Relaxed structures: Pd4AuSn

Films of Pd4AuSn were cut with (010), (100) or (110) faces. Each has the bulk's composition, and bare surfaces. Indices refer to the conventional cell of the ordered crystal (C2/m). The in-plane lattice was held at the bulk's, and all atoms relaxed.

Pd4AuSn (C2/m), relaxed in PBEsol:
{"group": "C2/m", "cell": {"a": 8.78, "b": 3.928, "c": 5.743, "beta": 107.87}, "sites": [["Au", "2a", 0, 0, 0], ["Pd", "4i", 0.1649, 0.5, 0.3335], ["Pd", "4i", 0.1668, 0.5, 0.8321], ["Sn", "2c", 0, 0, 0.5]]}

Pd4AuSn (C2/m), relaxed in r2SCAN+D3(BJ)-ATM:
{"group": "C2/m", "cell": {"a": 8.835, "b": 3.931, "c": 5.788, "beta": 108.0}, "sites": [["Au", "2a", 0, 0, 0], ["Pd", "4i", 0.1645, 0.5, 0.3344], ["Pd", "4i", 0.1662, 0.5, 0.8305], ["Sn", "2c", 0, 0, 0.5]]}

The (010) surface of Pd4AuSn (C2/m), 7.9 Å film, relaxed in r2SCAN:
24
Lattice="5.813 -0.0045 0 -2.7324 8.4296 0 0 0 18.892" pbc="T T F"
Pd 1.464 1.453 6.527
Au -1.366 4.215 6.549
Pd 1.617 6.972 6.527
Pd 4.36 1.395 6.572
Sn 1.54 4.213 6.555
Pd -1.279 7.03 6.572
Au 0 0 8.449
Sn 2.907 -0.002 8.368
Pd 0.072 2.821 8.483
Pd 2.941 2.837 8.495
Pd 0.14 5.589 8.495
Pd 3.009 5.604 8.483
Pd 1.506 1.374 10.397
Pd 4.375 1.389 10.409
Au -1.366 4.215 10.443
Pd -1.295 7.036 10.409
Pd 1.575 7.051 10.397
Sn 1.54 4.213 10.524
Au 0 0 12.343
Sn 2.907 -0.002 12.337
Pd 0.087 2.815 12.32
Pd 2.994 5.61 12.32
Pd 2.983 2.757 12.365
Pd 0.098 5.668 12.365

The (010) surface of Pd4AuSn (C2/m), 7.9 Å film, relaxed in PBEsol:
24
Lattice="5.7433 -0.0002 0 -2.6935 8.3567 0 0 0 18.892" pbc="T T F"
Pd 1.444 1.43 6.54
Sn 1.525 4.178 6.542
Pd 1.605 6.927 6.54
Pd 4.317 1.39 6.577
Au -1.347 4.178 6.555
Pd -1.267 6.966 6.577
Sn 2.872 0 8.39
Au 0 0 8.461
Pd 0.066 2.789 8.479
Pd 2.914 2.81 8.492
Pd 0.136 5.547 8.492
Pd 2.984 5.568 8.479
Pd 1.483 1.368 10.4
Pd 4.331 1.39 10.413
Au -1.347 4.178 10.431
Pd -1.281 6.967 10.413
Pd 1.567 6.988 10.4
Sn 1.525 4.178 10.502
Au 0 0 12.337
Pd 0.08 2.788 12.315
Pd 2.97 5.568 12.315
Sn 2.872 0 12.35
Pd 2.952 2.748 12.352
Pd 0.098 5.608 12.352

The (100) surface of Pd4AuSn (C2/m), 12.5 Å film, relaxed in r2SCAN:
18
Lattice="3.94 0 0 0 5.813 0 0 0 24.1442" pbc="T T F"
Pd 0 0.207 6.583
Pd 0 3.019 6.581
Au 1.97 4.523 7.819
Sn 1.97 1.616 7.852
Pd 0 0.154 9.292
Pd 0 3.076 9.282
Pd 1.97 1.623 10.665
Pd 1.97 4.553 10.699
Sn 0 0.181 12.072
Au 0 3.087 12.072
Pd 1.97 1.621 13.445
Pd 1.97 4.552 13.479
Pd 0 0.208 14.852
Pd 0 3.099 14.862
Au 1.97 1.652 16.325
Sn 1.97 4.558 16.293
Pd 0 0.154 17.561
Pd 0 3.155 17.563

The (100) surface of Pd4AuSn (C2/m), 12.5 Å film, relaxed in PBEsol:
18
Lattice="3.9278 0 0 0 5.7433 0 0 0 24.1442" pbc="T T F"
Pd 0 0.179 6.625
Pd 0 2.988 6.623
Sn 1.964 1.588 7.872
Au 1.964 4.459 7.863
Pd 0 0.143 9.316
Pd 0 3.035 9.309
Pd 1.964 1.605 10.672
Pd 1.964 4.487 10.704
Sn 0 0.178 12.072
Au 0 3.05 12.072
Pd 1.964 1.613 13.44
Pd 1.964 4.495 13.472
Pd 0 0.214 14.828
Pd 0 3.065 14.835
Au 1.964 1.641 16.281
Sn 1.964 4.513 16.273
Pd 0 0.178 17.519
Pd 0 3.112 17.521

The (110) surface of Pd4AuSn (C2/m), 14.2 Å film, relaxed in r2SCAN:
24
Lattice="5.813 -0.0041 0 -1.3662 4.6525 0 0 0 26.0471" pbc="T T F"
Pd 4.369 0.244 6.635
Pd 1.477 0.37 6.611
Au 4.505 2.843 7.615
Sn 1.562 2.902 7.608
Pd 0.076 0.798 8.912
Pd 2.96 0.866 8.916
Pd 0.162 3.341 10.021
Pd 3.017 3.381 10.037
Sn 1.549 1.276 11.248
Au 4.452 1.279 11.255
Pd 1.59 3.835 12.424
Pd 4.535 3.827 12.422
Pd 0.13 1.701 13.623
Pd 2.998 1.705 13.625
Sn 0.171 4.26 14.799
Au 3.081 4.252 14.792
Pd 1.558 2.195 16.026
Pd 4.516 2.151 16.01
Pd 0.126 0.017 17.132
Pd 3.011 0.085 17.135
Sn 0.158 2.634 18.439
Au 3.028 2.688 18.432
Pd 1.61 0.513 19.436
Pd 4.531 0.635 19.412

The (110) surface of Pd4AuSn (C2/m), 14.2 Å film, relaxed in PBEsol:
24
Lattice="5.7433 -0.0002 0 -1.3467 4.6169 0 0 0 26.0471" pbc="T T F"
Pd 1.452 0.394 6.639
Pd 4.322 0.3 6.655
Sn 1.548 2.908 7.621
Au 4.442 2.859 7.648
Pd 0.064 0.81 8.923
Pd 2.928 0.876 8.931
Pd 0.154 3.334 10.035
Pd 2.989 3.376 10.054
Sn 1.53 1.272 11.255
Au 4.399 1.28 11.263
Pd 1.58 3.805 12.427
Pd 4.475 3.798 12.422
Pd 0.123 1.69 13.62
Pd 2.972 1.698 13.625
Sn 0.173 4.223 14.792
Au 3.048 4.215 14.784
Pd 4.458 2.12 15.994
Pd 1.549 2.162 16.012
Pd 0.122 0.003 17.116
Pd 2.986 0.069 17.124
Sn 0.155 2.587 18.426
Au 3.005 2.637 18.399
Pd 1.598 0.485 19.408
Pd 4.471 0.578 19.393

The (110) surface of Pd4AuSn (C2/m), 14.2 Å film, relaxed in r2SCAN+D3(BJ)-ATM:
24
Lattice="5.7886 -0.0051 0 -1.3613 4.6394 0 0 0 26.0471" pbc="T T F"
Pd 4.351 0.255 6.639
Pd 1.469 0.381 6.617
Au 4.485 2.842 7.626
Sn 1.556 2.901 7.62
Pd 0.075 0.799 8.92
Pd 2.948 0.864 8.923
Pd 0.159 3.334 10.03
Pd 3.005 3.371 10.045
Sn 1.542 1.272 11.252
Au 4.433 1.275 11.259
Pd 1.584 3.822 12.425
Pd 4.514 3.814 12.423
Pd 0.128 1.697 13.622
Pd 2.987 1.7 13.624
Sn 0.17 4.248 14.795
Au 3.067 4.239 14.788
Pd 4.495 2.143 16.002
Pd 1.553 2.186 16.017
Pd 0.125 0.017 17.124
Pd 2.999 0.081 17.127
Sn 0.156 2.618 18.427
Au 3.016 2.673 18.421
Pd 1.604 0.499 19.431
Pd 4.511 0.62 19.409
